Cubic Cr2Rh2O7 from first principles

The starting structure is that of Bi2Pt2O7 (Fd-3m), with Bi replaced by Cr, and Pt replaced by Rh.

VASP relaxed the atoms and the lattice in PBE+U, with PBE PAW potentials (O, Cr_pv, Rh_pv), a 520 eV cutoff, Gaussian smearing of 0.05 eV, U = 3.7 eV on Cr d and 4×4×4 k-points along the computed cell's own vectors. r2SCAN was run once at that geometry, with no U, from the same starting spins. Its potential for Cr has the 3p shell in the core. The spins are collinear and spin–orbit coupling is left out, so no moment has an orbital part. An atom's moment is the part within a sphere round it, so the atoms' moments needn't add up to the cell's. In a test, such moments on V to Ni lay typically 0.2 to 0.4 μB from measured ordered moments. In a test, a search of spin orders like the one below ended with antiparallel spins for three in four known antiferromagnets, and with parallel ones for seven in eight ferromagnets.

Computing times, on virtual CPUs of a shared Intel Xeon server
Method | k-points | Work | Runs | Total CPU time
PBE+U (VASP) | 4×4×4 | 1 cell of 22 atoms, relaxed | 6 | 5 h
r2SCAN (VASP) | 4×4×4 | 1 cell of 22 atoms, fixed geometry | 1 | 50 min
A total includes any relaxation, mostly from another method's geometry, and further runs for band edges, spin states, other properties or references, whose cells and meshes can differ.

In a metal, r2SCAN tends to overstate moments. The PBE+U formation energy is against the pure elements, each relaxed by the same method but with no U on Cr. It includes the fitted corrections of Wang et al. (2021) that the Materials Project uses: −0.687 eV for each O and −1.999 eV for each Cr. In a test on known compounds, such values lay typically 0.05 eV per atom from measured enthalpies, and over 0.18 in one case of ten. It doesn't show whether the crystal is stable against other compounds.

Net spin moment of the 22-atom cell: PBE+U gives 8.00 μB, r2SCAN gives 8.00 μB
Formation energy: PBE+U gives −1.528 eV/atom
Volume: PBE+U gives 10.06 Å³ per atom

In PBE+U the state given has parallel spins, and no gap or one of under 0.1 eV. Its spins started with sizes of 4 μB on Cr and 1 μB on Rh. The crystal was first relaxed from a start with parallel spins, and two other patterns of signs were then tried at that geometry. The first state is the one given. The nearest other had antiparallel spins that don't cancel, with a net moment of 4.00 μB for this cell, and lay 31 meV per atom of Cr above it. An order that wasn't tried may lie lower. The relaxation kept the symmetry of the atoms and their starting spins. Any distortions of under 0.02 Å were then averaged out.

The crystal is cubic (Fd-3m). Its 22-atom cell in extended XYZ format, in Å:
22
Lattice="0 4.8006 4.8006 4.8006 0 4.8006 4.8006 4.8006 0" pbc="T T T"
O 7.201 7.201 7.201
O 4.801 4.801 4.801
O 2.4 0.141 2.4
O 4.801 7.342 4.801
O 2.4 2.4 0.141
O 0.141 2.4 2.4
O 4.659 2.4 2.4
O 2.4 2.4 4.659
O 2.4 4.659 2.4
O 7.342 4.801 4.801
O 2.259 4.801 4.801
O 4.801 2.259 4.801
O 4.801 4.801 7.342
O 4.801 4.801 2.259
Cr 3.6 3.6 6.001
Cr 3.6 6.001 3.6
Cr 6.001 3.6 3.6
Cr 6.001 6.001 6.001
Rh 3.6 3.6 1.2
Rh 3.6 1.2 3.6
Rh 1.2 3.6 3.6
Rh 1.2 1.2 1.2

Spin moments in μB, in the same order of atoms:
PBE+U: −0.16 −0.16 −0.17 −0.17 −0.17 −0.17 −0.17 −0.17 −0.17 −0.17 −0.17 −0.17 −0.17 −0.17 2.83 2.83 2.83 2.83 −0.26 −0.26 −0.26 −0.26
r2SCAN: −0.11 −0.11 −0.13 −0.13 −0.13 −0.13 −0.13 −0.13 −0.13 −0.13 −0.13 −0.13 −0.13 −0.13 2.62 2.62 2.62 2.62 −0.18 −0.18 −0.18 −0.18